Relaxed structures: Se

Films of Se with (111) faces were cut to different thicknesses. Each has the bulk's composition, and bare surfaces. The in-plane lattice was held at the bulk's, and all atoms relaxed.

Se (Pm-3m), relaxed in vdW-DF3-opt1 (Quantum ESPRESSO):
{"group": "Pm-3m", "cell": {"a": 2.808}, "sites": [["Se", "1b", 0.5, 0.5, 0.5]]}

Se (Pm-3m), relaxed in r2SCAN+D3(BJ)-ATM (our DFT code):
{"group": "Pm-3m", "cell": {"a": 2.803}, "sites": [["Se", "1b", 0.5, 0.5, 0.5]]}

The (111) surface of Se (Pm-3m), 6.4 Å film, relaxed in r2SCAN (our DFT code):
4
Lattice="3.9823 0 0 -1.9912 3.4488 0 0 0 17.8254" pbc="T T F"
Se 0 2.299 6.84
Se 0 0 8.168
Se 1.991 1.15 9.658
Se 0 2.299 10.986

The (111) surface of Se (Pm-3m), 6.4 Å film, relaxed in PBEsol (our DFT code):
4
Lattice="3.9421 0 0 -1.971 3.4139 0 0 0 17.8254" pbc="T T F"
Se 0 2.276 6.86
Se 0 0 8.18
Se 1.971 1.138 9.645
Se 0 2.276 10.965

The (111) surface of Se (Pm-3m), 6.4 Å film, relaxed in WC (GPAW):
4
Lattice="3.9459 0 0 -1.9729 3.4172 0 0 0 17.8254" pbc="T T F"
Se 0 2.278 6.839
Se 0 0 8.171
Se 1.973 1.139 9.654
Se 0 2.278 10.986

The (111) surface of Se (Pm-3m), 6.4 Å film, relaxed in vdW-DF3-opt1 (Quantum ESPRESSO):
4
Lattice="3.9706 0 0 -1.9853 3.4386 0 0 0 17.8254" pbc="T T F"
Se 0 2.292 6.817
Se 0 0 8.165
Se 1.985 1.146 9.661
Se 0 2.292 11.008

The (111) surface of Se (Pm-3m), 6.4 Å film, relaxed in r2SCAN+D3(BJ)-ATM (our DFT code):
4
Lattice="3.9649 0 0 -1.9824 3.4337 0 0 0 17.8254" pbc="T T F"
Se 0 2.289 6.833
Se 0 0 8.169
Se 1.982 1.145 9.656
Se 0 2.289 10.993

The (111) surface of Se (Pm-3m), 6.4 Å film, relaxed in LDA (CP2K):
4
Lattice="3.9256 0 0 -1.9628 3.3996 0 0 0 17.8254" pbc="T T F"
Se 0 2.266 6.826
Se 0 0 8.168
Se 1.963 1.133 9.658
Se 0 2.266 10.999

The (111) surface of Se (Pm-3m), 9.7 Å film, relaxed in r2SCAN (our DFT code):
6
Lattice="3.9823 0 0 -1.9912 3.4488 0 0 0 21.0424" pbc="T T F"
Se 0 2.299 6.229
Se 0 0 7.687
Se 1.991 1.15 9.153
Se 0 2.299 11.889
Se 0 0 13.356
Se 1.991 1.15 14.814

The (111) surface of Se (Pm-3m), 9.7 Å film, relaxed in PBEsol (our DFT code):
6
Lattice="3.9421 0 0 -1.971 3.4139 0 0 0 21.0424" pbc="T T F"
Se 0 2.276 6.438
Se 0 0 7.896
Se 1.971 1.138 9.363
Se 0 2.276 11.679
Se 0 0 13.147
Se 1.971 1.138 14.605

The (111) surface of Se (Pm-3m), 9.7 Å film, relaxed in WC (GPAW):
6
Lattice="3.9459 0 0 -1.9729 3.4172 0 0 0 21.0424" pbc="T T F"
Se 0 2.278 6.449
Se 0 0 7.914
Se 1.973 1.139 9.387
Se 0 2.278 11.655
Se 0 0 13.128
Se 1.973 1.139 14.594

The (111) surface of Se (Pm-3m), 9.7 Å film, relaxed in vdW-DF3-opt1 (Quantum ESPRESSO):
6
Lattice="3.9706 0 0 -1.9853 3.4386 0 0 0 21.0424" pbc="T T F"
Se 0 2.292 6.418
Se 0 0 7.897
Se 1.985 1.146 9.382
Se 0 2.292 11.661
Se 0 0 13.145
Se 1.985 1.146 14.625

The (111) surface of Se (Pm-3m), 9.7 Å film, relaxed in r2SCAN+D3(BJ)-ATM (our DFT code):
6
Lattice="3.9649 0 0 -1.9824 3.4337 0 0 0 21.0424" pbc="T T F"
Se 0 2.289 6.299
Se 0 0 7.764
Se 1.982 1.145 9.233
Se 0 2.289 11.81
Se 0 0 13.278
Se 1.982 1.145 14.743

The (111) surface of Se (Pm-3m), 9.7 Å film, relaxed in LDA (CP2K):
6
Lattice="3.9256 0 0 -1.9628 3.3996 0 0 0 21.0424" pbc="T T F"
Se 0 2.266 6.498
Se 0 0 7.964
Se 1.963 1.133 9.436
Se 0 2.266 11.606
Se 0 0 13.078
Se 1.963 1.133 14.545

The (111) surface of Se (Pm-3m), 12.9 Å film, relaxed in r2SCAN (our DFT code):
8
Lattice="3.9823 0 0 -1.9912 3.4488 0 0 0 24.2593" pbc="T T F"
Se 0 2.299 6.68
Se 0 0 8.046
Se 1.991 1.15 9.618
Se 0 2.299 11.406
Se 0 0 12.853
Se 1.991 1.15 14.642
Se 0 2.299 16.213
Se 0 0 17.579

The (111) surface of Se (Pm-3m), 12.9 Å film, relaxed in PBEsol (our DFT code):
8
Lattice="3.9421 0 0 -1.971 3.4139 0 0 0 24.2593" pbc="T T F"
Se 0 2.276 6.74
Se 0 0 8.099
Se 1.971 1.138 9.657
Se 0 2.276 11.403
Se 0 0 12.856
Se 1.971 1.138 14.602
Se 0 2.276 16.16
Se 0 0 17.519

The (111) surface of Se (Pm-3m), 12.9 Å film, relaxed in WC (GPAW):
8
Lattice="3.9459 0 0 -1.9729 3.4172 0 0 0 24.2593" pbc="T T F"
Se 0 2.278 6.719
Se 0 0 8.087
Se 1.973 1.139 9.651
Se 0 2.278 11.398
Se 0 0 12.862
Se 1.973 1.139 14.608
Se 0 2.278 16.172
Se 0 0 17.54

The (111) surface of Se (Pm-3m), 12.9 Å film, relaxed in vdW-DF3-opt1 (Quantum ESPRESSO):
8
Lattice="3.9706 0 0 -1.9853 3.4386 0 0 0 24.2593" pbc="T T F"
Se 0 2.292 6.69
Se 0 0 8.067
Se 1.985 1.146 9.641
Se 0 2.292 11.399
Se 0 0 12.86
Se 1.985 1.146 14.618
Se 0 2.292 16.192
Se 0 0 17.569

The (111) surface of Se (Pm-3m), 12.9 Å film, relaxed in r2SCAN+D3(BJ)-ATM (our DFT code):
8
Lattice="3.9649 0 0 -1.9824 3.4337 0 0 0 24.2593" pbc="T T F"
Se 0 2.289 6.692
Se 0 0 8.064
Se 1.982 1.145 9.633
Se 0 2.289 11.406
Se 0 0 12.853
Se 1.982 1.145 14.627
Se 0 2.289 16.195
Se 0 0 17.567

The (111) surface of Se (Pm-3m), 12.9 Å film, relaxed in LDA (CP2K):
8
Lattice="3.9256 0 0 -1.9628 3.3996 0 0 0 24.2593" pbc="T T F"
Se 0 2.266 6.742
Se 0 0 8.112
Se 1.963 1.133 9.67
Se 0 2.266 11.398
Se 0 0 12.861
Se 1.963 1.133 14.589
Se 0 2.266 16.148
Se 0 0 17.518

The (111) surface of Se (Pm-3m), 16.1 Å film, relaxed in r2SCAN (our DFT code):
10
Lattice="3.9823 0 0 -1.9912 3.4488 0 0 0 27.4762" pbc="T T F"
Se 0 2.299 6.738
Se 0 0 8.105
Se 1.991 1.15 9.655
Se 0 2.299 11.387
Se 0 0 12.919
Se 1.991 1.15 14.558
Se 0 2.299 16.089
Se 0 0 17.822
Se 1.991 1.15 19.371
Se 0 2.299 20.739

The (111) surface of Se (Pm-3m), 16.1 Å film, relaxed in PBEsol (our DFT code):
10
Lattice="3.9421 0 0 -1.971 3.4139 0 0 0 27.4762" pbc="T T F"
Se 0 2.276 6.822
Se 0 0 8.176
Se 1.971 1.138 9.713
Se 0 2.276 11.403
Se 0 0 12.925
Se 1.971 1.138 14.551
Se 0 2.276 16.073
Se 0 0 17.763
Se 1.971 1.138 19.3
Se 0 2.276 20.654

The (111) surface of Se (Pm-3m), 16.1 Å film, relaxed in WC (GPAW):
10
Lattice="3.9459 0 0 -1.9729 3.4172 0 0 0 27.4762" pbc="T T F"
Se 0 2.278 6.792
Se 0 0 8.157
Se 1.973 1.139 9.7
Se 0 2.278 11.396
Se 0 0 12.927
Se 1.973 1.139 14.549
Se 0 2.278 16.08
Se 0 0 17.776
Se 1.973 1.139 19.319
Se 0 2.278 20.685

The (111) surface of Se (Pm-3m), 16.1 Å film, relaxed in vdW-DF3-opt1 (Quantum ESPRESSO):
10
Lattice="3.9706 0 0 -1.9853 3.4386 0 0 0 27.4762" pbc="T T F"
Se 0 2.292 6.748
Se 0 0 8.124
Se 1.985 1.146 9.678
Se 0 2.292 11.386
Se 0 0 12.919
Se 1.985 1.146 14.557
Se 0 2.292 16.091
Se 0 0 17.798
Se 1.985 1.146 19.352
Se 0 2.292 20.729

The (111) surface of Se (Pm-3m), 16.1 Å film, relaxed in r2SCAN+D3(BJ)-ATM (our DFT code):
10
Lattice="3.9649 0 0 -1.9824 3.4337 0 0 0 27.4762" pbc="T T F"
Se 0 2.289 6.755
Se 0 0 8.13
Se 1.982 1.145 9.675
Se 0 2.289 11.395
Se 0 0 12.924
Se 1.982 1.145 14.552
Se 0 2.289 16.082
Se 0 0 17.801
Se 1.982 1.145 19.346
Se 0 2.289 20.721

The (111) surface of Se (Pm-3m), 16.1 Å film, relaxed in LDA (CP2K):
10
Lattice="3.9256 0 0 -1.9628 3.3996 0 0 0 27.4762" pbc="T T F"
Se 0 2.266 6.818
Se 0 0 8.187
Se 1.963 1.133 9.727
Se 0 2.266 11.406
Se 0 0 12.931
Se 1.963 1.133 14.546
Se 0 2.266 16.07
Se 0 0 17.749
Se 1.963 1.133 19.289
Se 0 2.266 20.658
